Relaxed structures: NbWSe2Te2

In NbWSe2Te2, one Se atom in 8 was replaced by P or Br. All runs used one cell of 24 atoms, in which the atoms and the lattice relaxed.

NbWSe2Te2 (P-6m2), relaxed in PBE+D3(BJ):
{"group": "P-6m2", "cell": {"a": 3.395, "c": 13.536}, "sites": [["Nb", "1d", "1/3", "2/3", 0.5], ["Se", "2h", "1/3", "2/3", 0.1214], ["Te", "2g", 0, 0, 0.3545], ["W", "1a", 0, 0, 0]]}

P substituting for Se in NbWSe2Te2 (P-6m2), 1 in 8, relaxed in PBE+D3(BJ):
{"group": "P3m1", "cell": {"a": 6.799, "c": 13.296}, "sites": [["Nb", "1a", 0, 0, 0.4985], ["Nb", "3d", 0.5048, 0.0096, 0.497], ["P", "1a", 0, 0, 0.1165], ["Se", "1a", 0, 0, 0.8776], ["Se", "3d", 0.0015, 0.5007, 0.8809], ["Se", "3d", 0.5005, 0.001, 0.1258], ["Te", "1b", "1/3", "2/3", 0.3537], ["Te", "1b", "1/3", "2/3", 0.6418], ["Te", "3d", 0.3305, 0.1653, 0.3485], ["Te", "3d", 0.3344, 0.1672, 0.6467], ["W", "1b", "1/3", "2/3", 0.0039], ["W", "3d", 0.3277, 0.1639, 0.0039]]}

Br substituting for Se in NbWSe2Te2 (P-6m2), 1 in 8, relaxed in PBE+D3(BJ):
{"group": "P3m1", "cell": {"a": 6.826, "c": 13.397}, "sites": [["Br", "1a", 0, 0, 0.1267], ["Nb", "1a", 0, 0, 0.4999], ["Nb", "3d", 0.0105, 0.5053, 0.4998], ["Se", "1a", 0, 0, 0.8797], ["Se", "3d", 0.0007, 0.5004, 0.1225], ["Se", "3d", 0.501, 0.0021, 0.8762], ["Te", "1b", "1/3", "2/3", 0.3502], ["Te", "1b", "1/3", "2/3", 0.6495], ["Te", "3d", 0.3336, 0.1668, 0.356], ["Te", "3d", 0.3336, 0.1668, 0.644], ["W", "1b", "1/3", "2/3", 0.9991], ["W", "3d", 0.3389, 0.1694, 0.9997]]}
